Relaxed structures: Pb5ZnS5Te

One point defect at a time was put into Pb5ZnS5Te: S vacancy (site 1 of 5); Pb vacancy (next to 3 S); H interstitial. The perfect cell has 24 atoms. Its lattice was held, and the atoms relaxed.

Pb5ZnS5Te (P1), relaxed in r2SCAN:
24
Lattice="2.3083 -4.2219 -6.4047 2.3083 4.2219 -6.4047 9.8606 -2.1109 7.042" pbc="T T T"
Pb 7.373 0 -9.176
S 4.548 0.001 -8.739
S 8.16 -2.111 -7.427
Pb 3.292 0 -6.368
Pb 9.984 0 -5.951
Zn 6.965 -2.111 -5.456
Zn 6.965 2.111 -5.456
S 4.69 -2.111 -5.108
S 4.69 2.111 -5.108
S 7.734 -4.222 -4.361
S 11.112 -2.111 -4.417
S 7.734 0 -4.361
Pb 5.065 0 -2.772
Pb 9.31 -2.111 -2.463
Pb 9.31 2.111 -2.463
S 2.239 0.001 -2.334
S 5.852 -2.111 -1.022
Te 10.976 -4.222 -0.893
Te 10.976 0 -0.893
Pb 0.984 0 0.036
Pb 7.675 0 0.454
S 8.803 -2.111 1.988
Pb 10.799 -4.222 3.338
Pb 10.799 0 3.338

Pb5ZnS5Te (P1), relaxed in PBEsol:
24
Lattice="2.2594 -4.1875 -6.1584 2.2594 4.1875 -6.1584 9.8448 -2.0938 6.8407" pbc="T T T"
Pb 7.252 -0.001 -8.841
S 4.444 0.001 -8.524
S 8.146 -2.094 -7.094
Pb 3.236 0 -6.155
Pb 9.875 0 -5.745
Zn 6.933 -2.094 -5.156
Zn 6.933 2.094 -5.156
S 4.666 -2.094 -4.853
S 4.666 2.093 -4.853
S 11.027 -2.094 -4.195
S 7.69 -4.187 -4.05
S 7.69 0.001 -4.05
Pb 4.993 -0.001 -2.682
S 2.185 0.001 -2.365
Pb 9.224 -2.094 -2.259
Pb 9.224 2.094 -2.259
S 5.887 -2.094 -0.936
Te 10.918 -4.187 -0.685
Te 10.918 0 -0.685
Pb 0.976 0 0.003
Pb 7.615 0 0.413
S 8.768 -2.094 1.963
Pb 10.679 -4.188 3.145
Pb 10.679 0 3.145

Pb5ZnS5Te (P1), relaxed in r2SCAN+rVV10:
24
Lattice="2.2589 -4.2037 -6.2854 2.2589 4.2037 -6.2854 9.8027 -2.1018 6.9659" pbc="T T T"
Pb 7.252 0 -8.997
S 4.449 0 -8.555
S 8.086 -2.102 -7.265
Pb 3.168 0 -6.212
Pb 9.886 0 -5.851
Zn 6.877 -2.102 -5.316
Zn 6.877 2.102 -5.316
S 4.609 -2.102 -4.978
S 4.609 2.102 -4.978
S 11.022 -2.102 -4.313
S 7.657 -4.203 -4.218
S 7.657 0 -4.218
Pb 4.993 0 -2.712
Pb 9.2 -2.102 -2.38
Pb 9.2 2.102 -2.38
S 2.19 0 -2.269
S 5.827 -2.102 -0.979
Te 10.885 -4.203 -0.822
Te 10.885 0 -0.822
Pb 0.909 0 0.073
Pb 7.627 0 0.434
S 8.763 -2.102 1.972
Pb 10.738 -4.204 3.279
Pb 10.738 0 3.279

A neutral S vacancy (site 1 of 5) in Pb5ZnS5Te (P1), 24-atom cell, relaxed in r2SCAN:
23
Lattice="2.3083 -4.2219 -6.4047 2.3083 4.2219 -6.4047 9.8606 -2.1109 7.042" pbc="T T T"
Pb 7.32 -0.011 -9.177
S 4.5 -0.005 -8.657
S 8.187 -2.081 -7.445
Pb 3.231 -0.039 -6.285
Zn 6.969 -2.117 -5.486
Zn 6.936 2.118 -5.444
S 4.685 -2.153 -5.167
S 4.667 2.068 -5.092
S 7.691 -4.237 -4.381
S 7.753 -0.013 -4.38
Pb 5.19 0.029 -2.762
Pb 9.454 -2.287 -2.644
Pb 9.23 2 -2.469
S 2.32 -0.026 -2.429
S 5.835 -2.166 -0.995
Te 10.937 -0.099 -0.989
Te 10.922 -4.317 -0.842
Pb 1.038 -0.051 -0.047
Pb 7.6 -3.908 0.267
Pb 7.845 0.321 0.838
S 8.757 -2.041 1.989
Pb 10.848 -4.234 3.401
Pb 10.676 0.03 3.411

A neutral S vacancy (site 1 of 5) in Pb5ZnS5Te (P1), 24-atom cell, relaxed in PBEsol:
23
Lattice="2.2594 -4.1875 -6.1584 2.2594 4.1875 -6.1584 9.8448 -2.0938 6.8407" pbc="T T T"
Pb 7.216 0.006 -8.818
S 4.392 0.013 -8.445
S 8.187 -2.094 -7.093
Pb 3.183 -0.029 -6.056
Zn 6.941 -2.11 -5.174
Zn 6.921 2.095 -5.166
S 4.67 -2.147 -4.887
S 4.655 2.077 -4.872
S 7.698 -0.019 -4.071
S 7.644 -4.213 -4.03
Pb 5.092 0.013 -2.672
Pb 9.383 -2.207 -2.463
S 2.236 0 -2.528
Pb 9.144 2.016 -2.267
S 5.918 -2.109 -0.916
Te 10.861 -4.251 -0.662
Te 10.853 -0.078 -0.709
Pb 1.044 -0.043 -0.109
Pb 7.597 -3.99 0.308
Pb 7.745 0.228 0.713
S 8.735 -2.068 1.986
Pb 10.648 -4.195 3.218
Pb 10.553 0.075 3.204

A neutral S vacancy (site 1 of 5) in Pb5ZnS5Te (P1), 24-atom cell, relaxed in r2SCAN+rVV10:
23
Lattice="2.2589 -4.2037 -6.2854 2.2589 4.2037 -6.2854 9.8027 -2.1018 6.9659" pbc="T T T"
Pb 7.218 -0.007 -8.99
S 4.409 0.001 -8.478
S 8.115 -2.086 -7.273
Pb 3.11 -0.034 -6.135
Zn 6.874 -2.113 -5.343
Zn 6.853 2.102 -5.323
S 4.597 -2.145 -5.023
S 4.588 2.061 -4.978
S 7.606 -4.23 -4.236
S 7.663 -0.017 -4.241
Pb 5.111 0.014 -2.695
Pb 9.347 -2.238 -2.584
S 2.259 -0.019 -2.367
Pb 9.123 2.017 -2.392
S 5.843 -2.15 -0.956
Te 10.831 -0.087 -0.894
Te 10.834 -4.277 -0.795
Pb 0.958 -0.051 -0.005
Pb 7.581 -3.947 0.302
Pb 7.784 0.304 0.783
S 8.726 -2.045 1.979
Pb 10.759 -4.214 3.345
Pb 10.643 0.039 3.344

A neutral Pb vacancy (next to 3 S) in Pb5ZnS5Te (P1), 24-atom cell, relaxed in r2SCAN:
23
Lattice="2.3083 -4.2219 -6.4047 2.3083 4.2219 -6.4047 9.8606 -2.1109 7.042" pbc="T T T"
Pb 7.333 0.011 -9.295
S 4.583 0.001 -8.703
S 7.943 -2.26 -7.495
Pb 3.238 -0.009 -6.39
Pb 10.083 -0.027 -5.987
Zn 6.938 -2.089 -5.389
Zn 6.918 2.091 -5.409
S 4.714 -1.889 -4.757
S 4.69 1.871 -4.773
S 11.099 -2.1 -4.494
S 7.831 0.013 -4.489
S 7.742 -4.241 -4.375
Pb 4.711 -0.001 -2.758
Pb 9.401 2.093 -2.543
Pb 9.463 -2.09 -2.371
S 2.207 0.014 -2.238
S 5.612 -1.97 -1.109
Te 11.1 -4.291 -1
Te 11.111 0.074 -0.917
Pb 7.621 0.024 0.381
S 8.849 -2.135 1.857
Pb 10.926 -4.204 3.325
Pb 10.972 0.005 3.292

A neutral Pb vacancy (next to 3 S) in Pb5ZnS5Te (P1), 24-atom cell, relaxed in PBEsol:
23
Lattice="2.2594 -4.1875 -6.1584 2.2594 4.1875 -6.1584 9.8448 -2.0938 6.8407" pbc="T T T"
Pb 7.217 0.006 -8.955
S 4.463 -0.004 -8.475
S 7.955 -2.209 -7.16
Pb 3.151 -0.004 -6.174
Pb 9.939 -0.034 -5.745
Zn 6.904 -2.06 -5.107
Zn 6.88 2.065 -5.135
S 4.663 -1.903 -4.621
S 4.641 1.888 -4.628
S 11.04 -2.081 -4.271
S 7.698 -4.203 -4.084
S 7.742 0.015 -4.123
Pb 4.681 -0.007 -2.652
Pb 9.286 2.087 -2.372
Pb 9.393 -2.065 -2.166
S 2.152 -0.005 -2.145
S 5.684 -1.982 -1.02
Te 11.017 -4.275 -0.796
Te 11.053 0.111 -0.746
Pb 7.587 0.029 0.35
S 8.818 -2.114 1.821
Pb 10.842 -4.155 3.153
Pb 10.87 -0.039 3.153

A neutral Pb vacancy (next to 3 S) in Pb5ZnS5Te (P1), 24-atom cell, relaxed in r2SCAN+rVV10:
23
Lattice="2.2589 -4.2037 -6.2854 2.2589 4.2037 -6.2854 9.8027 -2.1018 6.9659" pbc="T T T"
Pb 7.224 0.008 -9.121
S 4.482 -0.004 -8.534
S 7.896 -2.24 -7.343
Pb 3.102 -0.007 -6.259
Pb 9.948 -0.031 -5.853
Zn 6.851 -2.083 -5.27
Zn 6.829 2.087 -5.296
S 4.618 -1.909 -4.702
S 4.596 1.892 -4.713
S 11.001 -2.084 -4.361
S 7.698 0.014 -4.31
S 7.665 -4.22 -4.238
Pb 4.689 -0.003 -2.723
Pb 9.261 2.089 -2.453
Pb 9.356 -2.077 -2.253
S 2.191 0.006 -2.147
S 5.622 -1.967 -1.076
Te 10.984 -4.29 -0.887
Te 11.012 0.101 -0.821
Pb 7.587 0.027 0.376
S 8.788 -2.129 1.857
Pb 10.864 -4.181 3.285
Pb 10.899 -0.015 3.271

A neutral H interstitial in Pb5ZnS5Te (P1), 24-atom cell, relaxed in r2SCAN:
25
Lattice="2.3083 -4.2219 -6.4047 2.3083 4.2219 -6.4047 9.8606 -2.1109 7.042" pbc="T T T"
Pb 7.336 -0.038 -9.198
S 4.519 0.026 -8.778
S 8.2 -2.143 -7.408
Pb 3.246 -0.048 -6.355
Pb 9.95 0.059 -6.05
Zn 6.987 -2.196 -5.451
Zn 6.99 2.125 -5.387
S 4.724 -2.153 -5.065
S 4.73 2.048 -5
S 11.189 -2.178 -4.355
S 7.781 -4.254 -4.301
S 7.826 -0.096 -4.3
Pb 5.217 0.017 -2.868
Pb 9.325 -2.13 -2.399
Pb 9.346 2.085 -2.417
S 2.397 -0.23 -2.117
H 2.822 -1.414 -1.622
Te 11.106 -4.289 -0.88
S 5.892 -2.178 -0.94
Te 11.032 -0.034 -0.886
Pb 0.8 0.011 0.24
Pb 7.657 -0.046 0.411
S 8.799 -2.139 1.984
Pb 10.702 0.223 3.102
Pb 10.731 -4.249 3.168

A neutral H interstitial in Pb5ZnS5Te (P1), 24-atom cell, relaxed in PBEsol:
25
Lattice="2.2594 -4.1875 -6.1584 2.2594 4.1875 -6.1584 9.8448 -2.0938 6.8407" pbc="T T T"
Pb 7.231 -0.032 -8.837
S 4.428 0.042 -8.535
S 8.197 -2.118 -7.063
Pb 3.189 -0.038 -6.115
Pb 9.872 0.033 -5.82
Zn 6.967 -2.164 -5.137
Zn 6.962 2.104 -5.097
S 4.711 -2.128 -4.799
S 4.699 2.051 -4.78
S 11.087 -2.148 -4.17
S 7.743 -4.217 -3.991
S 7.781 -0.061 -4.007
Pb 5.138 0.002 -2.73
Pb 9.252 -2.111 -2.203
Pb 9.262 2.068 -2.225
S 2.322 -0.228 -2.123
H 2.663 -1.494 -1.718
S 5.909 -2.139 -0.883
Te 11.033 -4.241 -0.696
Te 10.987 -0.025 -0.687
Pb 0.803 0.003 0.248
Pb 7.608 -0.037 0.38
S 8.786 -2.106 1.963
Pb 10.617 -4.2 2.988
Pb 10.618 0.153 2.972

A neutral H interstitial in Pb5ZnS5Te (P1), 24-atom cell, relaxed in r2SCAN+rVV10:
25
Lattice="2.2589 -4.2037 -6.2854 2.2589 4.2037 -6.2854 9.8027 -2.1018 6.9659" pbc="T T T"
Pb 7.22 -0.037 -9.017
S 4.425 0.023 -8.585
S 8.132 -2.136 -7.247
Pb 3.128 -0.044 -6.19
Pb 3.002 -4.193 -6.031
Pb 9.869 0.042 -5.938
Zn 6.904 -2.189 -5.317
Zn 6.908 2.112 -5.261
S 4.649 -2.146 -4.941
S 4.65 2.047 -4.902
S 11.086 -2.167 -4.256
S 7.703 -4.241 -4.161
S 7.75 -0.086 -4.174
Pb 5.147 0.011 -2.803
Pb 9.209 -2.12 -2.318
Pb 9.23 2.072 -2.337
S 2.347 -0.208 -2.068
H 2.766 -1.395 -1.567
S 5.858 -2.161 -0.921
Te 10.996 -4.271 -0.806
Te 10.935 -0.034 -0.805
Pb 7.613 -0.044 0.4
S 8.763 -2.132 1.975
Pb 10.664 -4.226 3.136
Pb 10.644 0.198 3.084
